Relaxed structures: Mg2Rh3Si

Films of Mg2Rh3Si with (010) faces were cut to different thicknesses. Each has the bulk's composition, and bare surfaces. Indices refer to the conventional cell of the ordered crystal (Cmmm). The in-plane lattice was held at the bulk's, and all atoms relaxed.

Mg2Rh3Si (Cmmm), relaxed in r2SCAN+SOC:
{"group": "Cmmm", "cell": {"a": 4.24, "b": 12.729, "c": 6.127}, "sites": [["Mg", "2a", 0, 0, 0], ["Mg", "2d", 0, 0, 0.5], ["Mg", "4i", 0, 0.3336, 0], ["Rh", "4l", 0, 0.5, 0.2642], ["Rh", "8n", 0, 0.1733, 0.274], ["Si", "4j", 0, 0.3409, 0.5]]}

The (010) surface of Mg2Rh3Si (Cmmm), 6.3 Å film, relaxed in r2SCAN:
12
Lattice="6.1252 0 0 0 4.2394 0 0 0 17.3985" pbc="T T F"
Mg 0 0 6.371
Rh 1.679 2.12 6.594
Rh 4.447 2.12 6.594
Si 3.063 0 6.748
Rh 1.569 0 8.699
Rh 4.556 0 8.699
Mg 0 2.12 8.699
Mg 3.063 2.12 8.699
Si 3.063 0 10.65
Rh 1.679 2.12 10.805
Rh 4.447 2.12 10.805
Mg 0 0 11.028

The (010) surface of Mg2Rh3Si (Cmmm), 6.3 Å film, relaxed in PBEsol:
12
Lattice="6.1221 0 0 0 4.2268 0 0 0 17.3985" pbc="T T F"
Mg 0 0 6.355
Rh 1.683 2.113 6.601
Rh 4.439 2.113 6.601
Si 3.061 0 6.751
Rh 1.564 0 8.699
Rh 4.558 0 8.699
Mg 0 2.113 8.699
Mg 3.061 2.113 8.699
Si 3.061 0 10.647
Rh 1.683 2.113 10.798
Rh 4.439 2.113 10.798
Mg 0 0 11.044

The (010) surface of Mg2Rh3Si (Cmmm), 6.3 Å film, relaxed in r2SCAN+SOC:
12
Lattice="6.1271 0 0 0 4.2395 0 0 0 17.3985" pbc="T T F"
Mg 0 0 6.37
Rh 1.68 2.12 6.593
Rh 4.447 2.12 6.593
Si 3.064 0 6.748
Rh 1.569 0 8.699
Rh 4.558 0 8.699
Mg 0 2.12 8.699
Mg 3.064 2.12 8.699
Si 3.064 0 10.651
Rh 1.68 2.12 10.806
Rh 4.447 2.12 10.806
Mg 0 0 11.028

The (010) surface of Mg2Rh3Si (Cmmm), 12.7 Å film, relaxed in r2SCAN:
24
Lattice="6.1252 0 0 0 4.2394 0 0 0 23.7443" pbc="T T F"
Mg 0 0 6.362
Rh 1.684 2.12 6.578
Rh 4.441 2.12 6.578
Si 3.063 0 6.723
Rh 1.595 0 8.703
Rh 4.531 0 8.703
Mg 0 2.12 8.652
Mg 3.063 2.12 8.719
Si 3.063 0 10.696
Mg 0 0 10.811
Rh 1.675 2.12 10.901
Rh 4.45 2.12 10.901
Rh 1.675 0 12.843
Rh 4.45 0 12.843
Mg 0 2.12 12.934
Si 3.063 2.12 13.048
Mg 3.063 0 15.025
Rh 1.595 2.12 15.041
Rh 4.531 2.12 15.041
Mg 0 0 15.093
Si 3.063 2.12 17.021
Rh 1.684 0 17.166
Rh 4.441 0 17.166
Mg 0 2.12 17.382

The (010) surface of Mg2Rh3Si (Cmmm), 12.7 Å film, relaxed in PBEsol:
24
Lattice="6.1221 0 0 0 4.2268 0 0 0 23.7443" pbc="T T F"
Mg 0 0 6.355
Rh 1.688 2.113 6.597
Rh 4.434 2.113 6.597
Si 3.061 0 6.734
Rh 1.593 0 8.71
Rh 4.529 0 8.71
Mg 0 2.113 8.663
Mg 3.061 2.113 8.733
Si 3.061 0 10.7
Mg 0 0 10.812
Rh 1.676 2.113 10.906
Rh 4.446 2.113 10.906
Rh 1.676 0 12.838
Rh 4.446 0 12.838
Mg 0 2.113 12.933
Si 3.061 2.113 13.044
Mg 3.061 0 15.011
Rh 1.593 2.113 15.034
Rh 4.529 2.113 15.034
Mg 0 0 15.081
Si 3.061 2.113 17.011
Rh 1.688 0 17.148
Rh 4.434 0 17.148
Mg 0 2.113 17.389

The (010) surface of Mg2Rh3Si (Cmmm), 12.7 Å film, relaxed in r2SCAN+SOC:
24
Lattice="6.1271 0 0 0 4.2395 0 0 0 23.7443" pbc="T T F"
Mg 0 0 6.363
Rh 1.685 2.12 6.578
Rh 4.442 2.12 6.578
Si 3.064 0 6.723
Rh 1.595 0 8.703
Rh 4.532 0 8.703
Mg 0 2.12 8.652
Mg 3.064 2.12 8.72
Si 3.064 0 10.696
Mg 0 0 10.811
Rh 1.676 2.12 10.902
Rh 4.451 2.12 10.902
Rh 1.676 0 12.843
Rh 4.451 0 12.843
Mg 0 2.12 12.934
Si 3.064 2.12 13.049
Mg 3.064 0 15.025
Rh 1.595 2.12 15.042
Rh 4.532 2.12 15.042
Mg 0 0 15.092
Si 3.064 2.12 17.021
Rh 1.685 0 17.166
Rh 4.442 0 17.166
Mg 0 2.12 17.382

The (010) surface of Mg2Rh3Si (Cmmm), 19.0 Å film, relaxed in r2SCAN:
36
Lattice="6.1252 0 0 0 4.2394 0 0 0 30.0901" pbc="T T F"
Mg 0 0 6.356
Rh 1.682 2.12 6.568
Rh 4.443 2.12 6.568
Si 3.063 0 6.719
Mg 0 2.12 8.642
Rh 1.594 0 8.695
Rh 4.531 0 8.695
Mg 3.063 2.12 8.709
Si 3.063 0 10.687
Mg 0 0 10.809
Rh 1.673 2.12 10.891
Rh 4.453 2.12 10.891
Rh 1.68 0 12.84
Rh 4.446 0 12.84
Mg 0 2.12 12.933
Si 3.063 2.12 13.017
Mg 0 0 15.045
Mg 3.063 0 15.045
Rh 1.62 2.12 15.045
Rh 4.505 2.12 15.045
Si 3.063 2.12 17.073
Mg 0 2.12 17.157
Rh 1.68 0 17.25
Rh 4.446 0 17.25
Rh 1.673 2.12 19.199
Rh 4.453 2.12 19.199
Mg 0 0 19.281
Si 3.063 0 19.403
Rh 1.594 0 21.396
Rh 4.531 0 21.396
Mg 0 2.12 21.448
Mg 3.063 2.12 21.381
Si 3.063 0 23.371
Rh 1.682 2.12 23.522
Rh 4.443 2.12 23.522
Mg 0 0 23.734

The (010) surface of Mg2Rh3Si (Cmmm), 19.0 Å film, relaxed in PBEsol:
36
Lattice="6.1221 0 0 0 4.2268 0 0 0 30.0901" pbc="T T F"
Mg 0 0 6.359
Rh 1.686 2.113 6.596
Rh 4.436 2.113 6.596
Si 3.061 0 6.739
Rh 1.592 0 8.711
Rh 4.53 0 8.711
Mg 0 2.113 8.663
Mg 3.061 2.113 8.733
Si 3.061 0 10.701
Mg 0 0 10.82
Rh 1.673 2.113 10.905
Rh 4.449 2.113 10.905
Rh 1.681 0 12.846
Rh 4.441 0 12.846
Mg 0 2.113 12.941
Si 3.061 2.113 13.02
Mg 0 0 15.045
Mg 3.061 0 15.045
Rh 1.621 2.113 15.045
Rh 4.501 2.113 15.045
Mg 0 2.113 17.149
Si 3.061 2.113 17.07
Rh 1.681 0 17.244
Rh 4.441 0 17.244
Rh 1.673 2.113 19.185
Rh 4.449 2.113 19.185
Mg 0 0 19.271
Si 3.061 0 19.389
Rh 1.592 0 21.379
Rh 4.53 0 21.379
Mg 0 2.113 21.427
Mg 3.061 2.113 21.358
Si 3.061 0 23.351
Rh 1.686 2.113 23.494
Rh 4.436 2.113 23.494
Mg 0 0 23.731

The (010) surface of Mg2Rh3Si (Cmmm), 19.0 Å film, relaxed in r2SCAN+SOC:
36
Lattice="6.1271 0 0 0 4.2395 0 0 0 30.0901" pbc="T T F"
Mg 0 0 6.356
Rh 1.684 2.12 6.568
Rh 4.443 2.12 6.568
Si 3.064 0 6.718
Mg 0 2.12 8.642
Rh 1.595 0 8.694
Rh 4.532 0 8.694
Mg 3.064 2.12 8.71
Si 3.064 0 10.686
Mg 0 0 10.808
Rh 1.673 2.12 10.891
Rh 4.454 2.12 10.891
Rh 1.681 0 12.839
Rh 4.447 0 12.839
Mg 0 2.12 12.933
Si 3.064 2.12 13.018
Mg 0 0 15.045
Mg 3.064 0 15.045
Rh 1.621 2.12 15.045
Rh 4.506 2.12 15.045
Si 3.064 2.12 17.072
Mg 0 2.12 17.157
Rh 1.681 0 17.251
Rh 4.447 0 17.251
Rh 1.673 2.12 19.199
Rh 4.454 2.12 19.199
Mg 0 0 19.282
Si 3.064 0 19.404
Rh 1.595 0 21.396
Rh 4.532 0 21.396
Mg 0 2.12 21.448
Mg 3.064 2.12 21.38
Si 3.064 0 23.372
Rh 1.684 2.12 23.522
Rh 4.443 2.12 23.522
Mg 0 0 23.734
